Relaxed structures: In3Ga5Sb8

In In3Ga5Sb8, one Sb atom in 16 (site 2 of 6) was replaced by As, Sn or Te. All runs used one cell of 32 atoms, in which the atoms and the lattice relaxed.

In3Ga5Sb8 (Pmm2), relaxed in r2SCAN (VASP):
{"group": "Pmm2", "cell": {"a": 4.475, "b": 8.951, "c": 12.465}, "sites": [["Ga", "1d", 0.5, 0.5, 0.2506], ["Ga", "2g", 0, 0.2535, 0.4958], ["Ga", "2g", 0, 0.2538, 0.0043], ["In", "1c", 0.5, 0, 0.25], ["In", "1c", 0.5, 0, 0.7497], ["In", "1d", 0.5, 0.5, 0.7504], ["Sb", "1a", 0, 0, 0.1161], ["Sb", "1a", 0, 0, 0.6118], ["Sb", "1b", 0, 0.5, 0.1293], ["Sb", "1b", 0, 0.5, 0.6159], ["Sb", "2h", 0.5, 0.2512, 0.886], ["Sb", "2h", 0.5, 0.2597, 0.377]]}

In3Ga5Sb8 (Pmm2), relaxed in PBEsol (VASP):
{"group": "Pmm2", "cell": {"a": 4.465, "b": 8.961, "c": 12.364}, "sites": [["Ga", "1d", 0.5, 0.5, 0.2507], ["Ga", "2g", 0, 0.253, 0.496], ["Ga", "2g", 0, 0.2542, 0.0046], ["In", "1c", 0.5, 0, 0.2504], ["In", "1c", 0.5, 0, 0.75], ["In", "1d", 0.5, 0.5, 0.7508], ["Sb", "1a", 0, 0, 0.1154], ["Sb", "1a", 0, 0, 0.6117], ["Sb", "1b", 0, 0.5, 0.1293], ["Sb", "1b", 0, 0.5, 0.6153], ["Sb", "2h", 0.5, 0.251, 0.8858], ["Sb", "2h", 0.5, 0.2597, 0.3768]]}

As substituting for Sb (site 2 of 6) in In3Ga5Sb8 (Pmm2), 1 in 16, relaxed in r2SCAN (VASP):
32
Lattice="8.9007 0 0 0 -8.9137 0 -4.4504 0 -12.408" pbc="T T T"
Sb -2.205 -6.693 -11.022
Sb 2.205 -6.693 -11.022
Sb -2.205 -2.22 -11.022
Sb 2.205 -2.22 -11.022
In -2.179 -4.457 -9.341
In 2.179 -4.457 -9.341
In -2.23 0 -9.302
In 2.23 0 -9.302
Sb 4.45 -4.457 -7.699
Sb 0 -4.457 -7.589
Sb 0 0 -7.587
Sb 4.45 0 -7.585
Ga 4.45 -6.639 -6.167
Ga 4.45 -2.275 -6.167
Ga 0 -6.681 -6.11
Ga 0 -2.232 -6.11
Sb 2.247 -6.614 -4.651
Sb 6.654 -6.614 -4.651
Sb 2.247 -2.299 -4.651
Sb 6.654 -2.299 -4.651
Ga 2.234 -4.457 -3.106
Ga 6.667 -4.457 -3.106
In 2.327 0 -3.023
In 6.574 0 -3.023
Sb 0 -4.457 -1.605
Sb 4.45 -4.457 -1.596
Sb 0 0 -1.453
As 4.45 0 -1.438
Ga 4.45 -6.761 -0.131
Ga 0 -6.656 -0.054
Ga 0 -2.258 -0.054
Ga 4.45 -2.152 -0.131

As substituting for Sb (site 2 of 6) in In3Ga5Sb8 (Pmm2), 1 in 16, relaxed in PBEsol (VASP):
32
Lattice="8.9079 0 0 0 -8.9227 0 -4.4539 0 -12.2799" pbc="T T T"
Sb -2.206 -6.699 -10.906
Sb 2.206 -6.699 -10.906
Sb -2.206 -2.224 -10.906
Sb 2.206 -2.224 -10.906
In -2.18 -4.461 -9.244
In 2.18 -4.461 -9.244
In -2.233 0 -9.208
In 2.233 0 -9.208
Sb 4.454 -4.461 -7.62
Sb 0 -4.461 -7.505
Sb 0 0 -7.514
Sb 4.454 0 -7.507
Ga 4.454 -6.646 -6.105
Ga 4.454 -2.276 -6.105
Ga 0 -6.692 -6.048
Ga 0 -2.23 -6.048
Sb 2.248 -6.622 -4.602
Sb 6.66 -6.622 -4.602
Sb 2.248 -2.3 -4.602
Sb 6.66 -2.3 -4.602
Ga 2.234 -4.461 -3.074
Ga 6.674 -4.461 -3.074
In 2.329 0 -2.991
In 6.579 0 -2.991
Sb 0 -4.461 -1.589
Sb 4.454 -4.461 -1.582
Sb 0 0 -1.436
As 4.454 0 -1.42
Ga 4.454 -6.763 -0.134
Ga 0 -6.66 -0.053
Ga 0 -2.263 -0.053
Ga 4.454 -2.16 -0.134

Sn substituting for Sb (site 2 of 6) in In3Ga5Sb8 (Pmm2), 1 in 16, relaxed in r2SCAN (VASP):
32
Lattice="8.9072 0 0 0 -8.9524 0 -4.4536 0 -12.5035" pbc="T T T"
Sb -2.222 -6.692 -11.075
Sb 2.222 -6.692 -11.075
Sb -2.222 -2.261 -11.075
Sb 2.222 -2.261 -11.075
In -2.251 -4.476 -9.378
In 2.251 -4.476 -9.378
In -2.235 0 -9.39
In 2.235 0 -9.39
Sb 0 -4.476 -7.725
Sb 4.454 -4.476 -7.67
Sb 0 0 -7.659
Sb 4.454 0 -7.638
Ga 0 -6.676 -6.221
Ga 4.454 -6.687 -6.178
Ga 0 -2.277 -6.221
Ga 4.454 -2.265 -6.178
Sb 2.21 -6.631 -4.709
Sb 6.697 -6.631 -4.709
Sb 2.21 -2.321 -4.709
Sb 6.697 -2.321 -4.709
Ga 2.235 -4.476 -3.128
Ga 6.673 -4.476 -3.128
In 2.273 0 -3.125
In 6.634 0 -3.125
Sb 0 -4.476 -1.613
Sb 4.454 -4.476 -1.594
Sb 0 0 -1.466
Sn 4.454 0 -1.425
Ga 0 -6.687 -0.053
Ga 4.454 -6.71 -0.086
Ga 0 -2.265 -0.053
Ga 4.454 -2.242 -0.086

Sn substituting for Sb (site 2 of 6) in In3Ga5Sb8 (Pmm2), 1 in 16, relaxed in PBEsol (VASP):
32
Lattice="8.8626 0 0 0 -8.9572 0 -4.4313 0 -12.4467" pbc="T T T"
Sb -2.212 -6.697 -11.019
Sb 2.212 -6.697 -11.019
Sb -2.212 -2.26 -11.019
Sb 2.212 -2.26 -11.019
In -2.239 -4.479 -9.337
In 2.239 -4.479 -9.337
In -2.223 0 -9.348
In 2.223 0 -9.348
Sb 0 -4.479 -7.687
Sb 4.431 -4.479 -7.633
Sb 0 0 -7.622
Sb 4.431 0 -7.603
Ga 0 -6.683 -6.2
Ga 4.431 -6.694 -6.16
Ga 0 -2.274 -6.2
Ga 4.431 -2.264 -6.16
Sb 2.201 -6.628 -4.688
Sb 6.662 -6.628 -4.688
Sb 2.201 -2.33 -4.688
Sb 6.662 -2.33 -4.688
Ga 2.225 -4.479 -3.109
Ga 6.638 -4.479 -3.109
In 2.262 0 -3.139
In 6.6 0 -3.139
Sb 0 -4.479 -1.606
Sb 4.431 -4.479 -1.581
Sb 0 0 -1.444
Sn 4.431 0 -1.39
Ga 0 -6.682 -0.055
Ga 4.431 -6.701 -0.079
Ga 0 -2.275 -0.055
Ga 4.431 -2.256 -0.079

Te substituting for Sb (site 2 of 6) in In3Ga5Sb8 (Pmm2), 1 in 16, relaxed in r2SCAN (VASP):
32
Lattice="9.0105 0 0 0 -9.0015 0 -4.5052 0 -12.4868" pbc="T T T"
Sb -2.259 -6.745 -11.057
Sb 2.259 -6.745 -11.057
Sb -2.259 -2.257 -11.057
Sb 2.259 -2.257 -11.057
In -2.237 -4.501 -9.366
In 2.237 -4.501 -9.366
In -2.241 0 -9.348
In 2.241 0 -9.348
Sb 0 -4.501 -7.674
Sb 4.505 -4.501 -7.71
Sb 4.505 0 -7.655
Sb 0 0 -7.629
Ga 0 -6.724 -6.178
Ga 4.505 -6.721 -6.213
Ga 0 -2.278 -6.178
Ga 4.505 -2.28 -6.213
Sb 2.267 -6.648 -4.716
Sb 6.744 -6.648 -4.716
Sb 2.267 -2.353 -4.716
Sb 6.744 -2.353 -4.716
In 2.174 0 -3.181
In 6.836 0 -3.181
Ga 2.238 -4.501 -3.123
Ga 6.772 -4.501 -3.123
Sb 4.505 -4.501 -1.658
Sb 0 -4.501 -1.619
Te 4.505 0 -1.452
Sb 0 0 -1.411
Ga 0 -6.694 -0.046
Ga 4.505 -6.623 -0.002
Ga 4.505 -2.379 -0.002
Ga 0 -2.307 -0.046

Te substituting for Sb (site 2 of 6) in In3Ga5Sb8 (Pmm2), 1 in 16, relaxed in PBEsol (VASP):
32
Lattice="8.9899 0 0 0 -8.9805 0 -4.495 0 -12.3647" pbc="T T T"
Sb -2.255 -6.73 -10.949
Sb 2.255 -6.73 -10.949
Sb -2.255 -2.251 -10.949
Sb 2.255 -2.251 -10.949
In -2.228 -4.49 -9.274
In 2.228 -4.49 -9.274
In -2.237 0 -9.257
In 2.237 0 -9.257
Sb 0 -4.49 -7.592
Sb 4.495 -4.49 -7.638
Sb 0 0 -7.556
Sb 4.495 0 -7.581
Ga 4.495 -6.706 -6.155
Ga 4.495 -2.274 -6.155
Ga 0 -6.713 -6.116
Ga 0 -2.267 -6.116
Sb 2.263 -6.635 -4.672
Sb 6.727 -6.635 -4.672
Sb 2.263 -2.346 -4.672
Sb 6.727 -2.346 -4.672
Ga 2.234 -4.49 -3.094
Ga 6.756 -4.49 -3.094
In 2.174 0 -3.145
In 6.816 0 -3.145
Sb 0 -4.49 -1.606
Sb 4.495 -4.49 -1.644
Sb 0 0 -1.392
Te 4.495 0 -1.431
Ga 0 -6.676 -0.048
Ga 4.495 -6.61 -0.002
Ga 4.495 -2.37 -0.002
Ga 0 -2.305 -0.048
